Relaxed structures: In2O3

Films of In2O3 with (010) faces were cut to different thicknesses. Each has the bulk's composition, and bare surfaces. The in-plane lattice was held at the bulk's, and all atoms relaxed.

The (010) surface of In2O3 (Pbcn), 5.5 Å film, relaxed in r2SCAN (VASP):
20
Lattice="5.6216 0 0 0 7.9911 0 0 0 18.0653" pbc="T T F"
O 4.216 3.996 6.644
O 5.004 1.144 6.983
O 3.428 6.847 6.983
In 3.04 0.894 7.682
In 5.62 3.023 7.697
In 2.812 4.968 7.697
In 5.393 7.097 7.682
O 2.077 2.774 8.229
O 0.734 5.217 8.229
O 1.405 0 8.663
O 4.216 0 9.403
O 4.887 2.774 9.837
O 3.545 5.217 9.837
In 0.229 0.894 10.383
In 2.809 3.023 10.369
In 0.002 4.968 10.369
In 2.582 7.097 10.383
O 2.193 1.144 11.083
O 0.617 6.847 11.083
O 1.405 3.996 11.421

The (010) surface of In2O3 (Pbcn), 8.3 Å film, relaxed in r2SCAN (VASP):
30
Lattice="5.6216 0 0 0 7.9911 0 0 0 20.8294" pbc="T T F"
O 4.216 3.996 6.551
O 5.02 1.116 6.989
O 3.412 6.875 6.989
In 0.016 3.028 7.607
In 2.795 4.963 7.607
In 3.028 0.873 7.724
In 5.405 7.118 7.724
O 2.113 2.769 8.234
O 0.698 5.222 8.234
O 1.405 0 8.818
O 4.216 0 9.438
O 4.992 2.783 9.663
O 3.441 5.208 9.663
In 2.964 3.066 10.358
In 5.468 4.925 10.358
In 0.153 0.93 10.471
In 2.657 7.061 10.471
O 2.181 1.212 11.166
O 0.63 6.779 11.166
O 1.405 3.996 11.391
O 4.216 3.996 12.011
O 4.923 1.226 12.596
O 3.509 6.765 12.596
In 0.217 3.122 13.106
In 2.594 4.869 13.106
In 2.827 0.968 13.222
In 5.606 7.023 13.222
O 2.21 2.88 13.84
O 0.601 5.111 13.84
O 1.405 0 14.278

The (010) surface of In2O3 (Pbcn), 11.1 Å film, relaxed in r2SCAN (VASP):
40
Lattice="5.6216 0 0 0 7.9911 0 0 0 23.5934" pbc="T T F"
O 4.216 3.996 6.537
O 5.032 1.117 6.986
O 3.4 6.874 6.986
In 0.014 3.037 7.604
In 2.797 4.954 7.604
In 3.038 0.883 7.724
In 5.395 7.108 7.724
O 2.109 2.769 8.247
O 0.702 5.222 8.247
O 1.405 0 8.814
O 4.216 0 9.409
O 4.996 2.816 9.663
O 3.436 5.175 9.663
In 0.176 0.946 10.423
In 2.949 3.095 10.391
In 5.483 4.896 10.391
In 2.635 7.045 10.423
O 2.22 1.23 11.17
O 0.591 6.761 11.17
O 1.405 3.996 11.526
O 4.216 3.996 12.067
O 5.031 1.23 12.423
O 3.401 6.761 12.423
In 2.987 0.946 13.17
In 0.138 3.095 13.203
In 2.672 4.896 13.203
In 5.446 7.045 13.17
O 2.186 2.816 13.93
O 0.625 5.175 13.93
O 1.405 0 14.184
O 4.216 0 14.779
O 4.919 2.769 15.347
O 3.513 5.222 15.347
In 0.227 0.883 15.87
In 2.584 7.108 15.87
In 2.825 3.037 15.99
In 5.608 4.954 15.99
O 2.221 1.117 16.608
O 0.589 6.874 16.608
O 1.405 3.996 17.057
